Computed properties of BaCr2Bi2O (P4/mmm)

The starting structure is that of BaTi2Sb2O (P4/mmm), with Sb replaced by Bi and Ti replaced by Cr.

Structure relaxed by PBE in the program VASP. Also run on that structure: LDA+U (GPAW; U = 3.7 eV on Cr 3d, U = 6.2 eV on Ni 3d) and LAK (VASP).

Computing times, on virtual CPUs of a shared server
Method | k-points | One run
PBE (VASP) | 10×10×5 | not given
LDA+U (GPAW) | 10×10×5 | 4.5 min on 8 CPUs
LAK (VASP) | 10×10×5 | not given
HSEsol (VASP) | 5×5×3 | not given
One run is the wall time to compute the 6-atom cell from scratch, at fixed geometry with those k-points, plus any analysis of its bands, orbitals and charges, which differs between methods.

A machine-learned potential finds that this structure, once disturbed, distorts and gains at least 34 meV per atom. The density of states is a broadened average over interpolated bands, and can be 20% or more from the value at the Fermi level itself. The spins were started parallel, and another order may lie lower.

The crystal is tetragonal (P4/mmm). Its primitive cell in extended XYZ format, in Å:
6
Lattice="4.1463 0 0 0 4.1463 0 0 0 8.3294" pbc="T T T"
O 0 0 4.165
Cr 2.073 0 4.165
Cr 0 2.073 4.165
Ba 0 0 0
Bi 2.073 2.073 6.178
Bi 2.073 2.073 2.151

Property | Method and value
Formation energy (eV/atom) | PBE gives −0.553
Spin moment per atom (μB) | PBE gives 0.99, LDA+U gives 1.08, LAK gives 1.00
Volume per atom (Å³) | PBE gives 23.87
Density of states at E_F (states/eV per atom) | PBE gives 0.68, LDA+U gives 0.38, LAK gives 0.25

It has no band gap in PBE, and the states at the Fermi level are mainly Cr d. The machine-learned potential MACE-MPA-0 has no result, as it relaxes the crystal to another structure.